Relaxed structures: Hf4C3N

Films of Hf4C3N with (11-20) faces were cut to different thicknesses. Each has the bulk's composition, and bare surfaces. Indices refer to the conventional cell of the ordered crystal (R-3m). On the cubic axes of the simpler crystal in which C and N aren't told apart, (11-20) is of the type {110}. The in-plane lattice was held at the bulk's, and all atoms relaxed.

The (11-20) surface of Hf4C3N (R-3m), 4.9 Å film, relaxed in PBE (VASP):
24
Lattice="10.828 -0.0002 0 -0.9886 5.5803 0 0 0 16.2767" pbc="T T F"
C 5.414 0 6.538
C 2.406 1.338 6.511
C 7.433 4.242 6.511
Hf 9.39 0.748 6.62
Hf 6.399 2.101 6.607
Hf 3.441 3.479 6.607
Hf 0.449 4.832 6.62
N -0.494 2.79 6.654
N 0 0 8.138
Hf 3.926 0.678 8.138
C 7.905 1.416 8.138
Hf 1.001 2.075 8.138
C 4.92 2.79 8.138
Hf 8.838 3.506 8.138
C 1.935 4.165 8.138
Hf 5.913 4.902 8.138
N -0.494 2.79 9.622
C 5.414 0 9.739
Hf 9.39 0.748 9.657
Hf 6.399 2.101 9.67
Hf 3.441 3.479 9.67
Hf 0.449 4.832 9.657
C 2.406 1.338 9.766
C 7.433 4.242 9.766

The (11-20) surface of Hf4C3N (R-3m), 6.6 Å film, relaxed in PBE (VASP):
32
Lattice="10.828 -0.0002 0 -0.9886 5.5803 0 0 0 17.9151" pbc="T T F"
C 5.414 0 6.597
C 2.384 1.347 6.578
Hf 6.382 2.081 6.637
Hf 3.457 3.499 6.637
C 7.455 4.233 6.578
Hf 9.364 0.707 6.662
N -0.494 2.79 6.729
Hf 0.475 4.873 6.662
N 0 0 8.035
Hf 3.936 0.689 8.039
C 7.897 1.404 8.049
Hf 1.011 2.084 8.025
Hf 8.828 3.496 8.025
C 1.943 4.176 8.049
Hf 5.903 4.891 8.039
C 4.92 2.79 8.05
C 5.414 0 9.865
Hf 9.323 0.706 9.89
C 2.437 1.386 9.866
Hf 6.397 2.101 9.876
N -0.494 2.79 9.88
Hf 3.442 3.479 9.876
C 7.402 4.194 9.866
Hf 0.517 4.874 9.89
N 0 0 11.186
Hf 3.952 0.709 11.278
C 7.949 1.443 11.337
Hf 0.969 2.083 11.253
C 4.92 2.79 11.318
Hf 8.87 3.497 11.253
C 1.89 4.137 11.337
Hf 5.888 4.871 11.278

The (11-20) surface of Hf4C3N (R-3m), 8.2 Å film, relaxed in PBE (VASP):
40
Lattice="10.828 -0.0002 0 -0.9886 5.5803 0 0 0 19.5535" pbc="T T F"
C 5.414 0 6.535
C 2.366 1.34 6.528
C 7.473 4.24 6.528
Hf 6.395 2.084 6.625
Hf 3.444 3.496 6.625
Hf 9.389 0.73 6.671
N -0.494 2.79 6.712
Hf 0.45 4.85 6.671
N 0 0 8.118
Hf 3.94 0.686 8.097
C 7.898 1.408 8.09
Hf 1.017 2.081 8.098
C 4.92 2.79 8.062
Hf 8.822 3.499 8.098
C 1.941 4.172 8.09
Hf 5.899 4.894 8.097
C 5.414 0 9.777
Hf 9.331 0.705 9.777
C 2.441 1.37 9.777
Hf 6.393 2.102 9.777
N -0.494 2.79 9.777
Hf 3.447 3.478 9.777
C 7.399 4.21 9.777
Hf 0.509 4.875 9.777
N 0 0 11.435
Hf 3.94 0.686 11.456
C 7.898 1.408 11.463
Hf 1.017 2.081 11.456
C 4.92 2.79 11.492
Hf 8.822 3.499 11.456
C 1.941 4.172 11.463
Hf 5.899 4.894 11.456
N -0.494 2.79 12.841
Hf 9.389 0.73 12.882
Hf 6.395 2.084 12.928
Hf 3.444 3.496 12.928
Hf 0.45 4.85 12.882
C 5.414 0 13.018
C 2.366 1.34 13.025
C 7.473 4.24 13.025
